Relaxed structures from a DFT study of InAs (F-43m) with Mg on 1.56% of the In sites (2.8×10²⁰ cm⁻³); periodic array of neutral dopants, at the undoped r2SCAN+rVV10 lattice

They can include metastable forms, forms that only their symmetry keeps from distorting, and reference structures, such as a clean host or a free molecule. Many lattices were held, and may come from another functional.

A doped cell (64 As, 63 In and 1 Mg atoms), relaxed in r2SCAN on the undoped crystal's lattice:
128
Lattice="0 12.1647 12.1647 12.1647 0 12.1647 12.1647 12.1647 0" pbc="T T T"
Mg 0 0 0
In 3.021 3.021 0.033
In 6.082 6.082 0.002
In 9.144 9.144 0.033
As 1.491 1.491 1.491
As 4.563 4.563 1.517
As 7.602 7.602 1.517
As 10.674 10.674 1.491
In 3.021 0.033 3.021
In 0.033 3.021 3.021
In 6.078 3.042 3.042
In 3.042 6.078 3.042
In 9.123 6.086 3.042
In 6.086 9.123 3.042
In 12.132 9.144 3.021
In 9.144 12.132 3.021
As 13.685 10.644 4.548
As 10.644 13.685 4.548
As 4.563 1.517 4.563
As 1.517 4.563 4.563
As 7.604 4.561 4.561
As 4.561 7.604 4.561
As 10.647 7.602 4.563
As 7.602 10.647 4.563
In 6.082 0.002 6.082
In 3.042 3.042 6.078
In 9.123 3.042 6.086
In 0.002 6.082 6.082
In 6.082 6.082 6.082
In 12.163 6.082 6.082
In 3.042 9.123 6.086
In 9.123 9.123 6.078
In 15.2 9.129 6.075
In 6.082 12.163 6.082
In 12.165 12.165 6.069
In 9.129 15.2 6.075
As 7.602 1.517 7.602
As 4.561 4.561 7.604
As 10.647 4.563 7.602
As 1.517 7.602 7.602
As 7.604 7.604 7.604
As 13.688 7.602 7.602
As 4.563 10.647 7.602
As 10.645 10.645 7.6
As 16.727 10.642 7.602
As 7.602 13.688 7.602
As 13.684 13.684 7.6
As 10.642 16.727 7.602
In 9.144 0.033 9.144
In 6.086 3.042 9.123
In 12.132 3.021 9.144
In 3.042 6.086 9.123
In 9.123 6.078 9.123
In 15.2 6.075 9.129
In 0.033 9.144 9.144
In 6.078 9.123 9.123
In 12.163 9.121 9.121
In 18.254 9.129 9.129
In 3.021 12.132 9.144
In 9.121 12.163 9.121
In 15.208 12.166 9.121
In 6.075 15.2 9.129
In 12.166 15.208 9.121
In 9.129 18.254 9.129
As 13.685 4.548 10.644
As 7.602 4.563 10.647
As 4.563 7.602 10.647
As 10.645 7.6 10.645
As 16.727 7.602 10.642
As 7.6 10.645 10.645
As 13.686 10.643 10.643
As 19.781 10.644 10.644
As 4.548 13.685 10.644
As 10.643 13.686 10.643
As 16.729 13.684 10.645
As 7.602 16.727 10.642
As 13.684 16.729 10.645
As 10.644 19.781 10.644
As 10.674 1.491 10.674
As 1.491 10.674 10.674
In 9.144 3.021 12.132
In 3.021 9.144 12.132
In 6.082 6.082 12.163
In 12.165 6.069 12.165
In 9.121 9.121 12.163
In 15.208 9.121 12.166
In 6.069 12.165 12.165
In 12.165 12.165 12.165
In 18.261 12.165 12.165
In 9.121 15.208 12.166
In 15.208 15.208 12.163
In 12.165 18.261 12.165
As 10.644 4.548 13.685
As 7.602 7.602 13.688
As 13.684 7.6 13.684
As 4.548 10.644 13.685
As 10.643 10.643 13.686
As 16.729 10.645 13.684
As 7.6 13.684 13.684
As 13.686 13.686 13.686
As 19.781 13.685 13.685
As 10.645 16.729 13.684
As 16.727 16.727 13.688
As 13.685 19.781 13.685
In 9.129 6.075 15.2
In 6.075 9.129 15.2
In 12.166 9.121 15.208
In 9.121 12.166 15.208
In 15.208 12.163 15.208
In 12.163 15.208 15.208
In 18.254 15.2 15.2
In 15.2 18.254 15.2
As 10.642 7.602 16.727
As 7.602 10.642 16.727
As 13.684 10.645 16.729
As 10.645 13.684 16.729
As 16.727 13.688 16.727
As 13.688 16.727 16.727
As 19.768 16.726 16.726
As 16.726 19.768 16.726
In 18.247 18.247 18.247
In 9.129 9.129 18.254
In 12.165 12.165 18.261
In 15.2 15.2 18.254
As 10.644 10.644 19.781
As 13.685 13.685 19.781
As 16.726 16.726 19.768
As 19.768 19.768 19.768
